Computed properties of Sn5Ge4Si (Cm)

The starting structure is that of Ge (Fd-3m), with 1/2 of the Ge replaced by Sn and 1/10 of the Ge replaced by Si in one ordered arrangement.

Method
We optimised the atoms and lattice with plane-wave r2SCAN in VASP, keeping the symmetry. For comparison we relaxed it with the machine-learned potential PET-OMat-S.

Computing times, on virtual CPUs of a shared server
Method | k-points | One run
r2SCAN (VASP) | 7×7×7 | not given
r2SCAN (GPAW) | 7×7×7 | 21 min on 8 CPUs
revTPSS (VASP) | 7×7×7 | not given
PET-OMat-S | n/a | under 1 s on 1 CPU
One run is the wall time to compute the 10-atom cell from scratch, at fixed geometry with those k-points, plus any analysis of its bands, orbitals and charges, which differs between methods.

The hardness isn't simulated, but is estimated as 0.151 times the shear modulus, by Teter's empirical rule. In tests on known covalent crystals, that was typically within 20% of the measured hardness, and at times 50% off. It leaves out the hardening of real samples by alloying, dopants and other defects.

Structure
data_Sn5Ge4Si
_symmetry_space_group_name_H-M 'Cm'
_symmetry_Int_Tables_number 8
_cell_length_a 14.273
_cell_length_b 4.306
_cell_length_c 10.539
_cell_angle_alpha 90
_cell_angle_beta 119.23
_cell_angle_gamma 90
loop_
_atom_site_label
_atom_site_fract_x
_atom_site_fract_y
_atom_site_fract_z
Si1 0.7875 0 0.1879
Ge1 0.0086 0 0.0002
Ge2 0.2078 0 0.8311
Ge3 0.2009 0 0.0618
Ge4 0.7972 0 0.4226
Sn1 0.9856 0 0.2353
Sn2 0.6057 0 0.4024
Sn3 0.6133 0 0.6744
Sn4 0.3916 0 0.5795
Sn5 0.4019 0 0.8548

Stability
At 0 K, local-orbital LDA in the program CP2K finds no imaginary vibration at the zone centre. In r2SCAN it is unstable against its elements.

Properties
Method | Formation energy (eV/atom) | Volume per atom (Å³) | Bulk modulus (GPa) | Vickers hardness estimate (GPa)
r2SCAN | 0.070 | 28.26 | n/a | n/a
PET-OMat-S | 0.067 | 29.36 | 45 | 4.3

It has no band gap in r2SCAN. Local-orbital LDA in the program CP2K disagrees on the Vickers hardness estimate, giving 5.7 GPa. The tight-binding model GFN1-xTB disagrees on the bulk modulus, giving 65 GPa.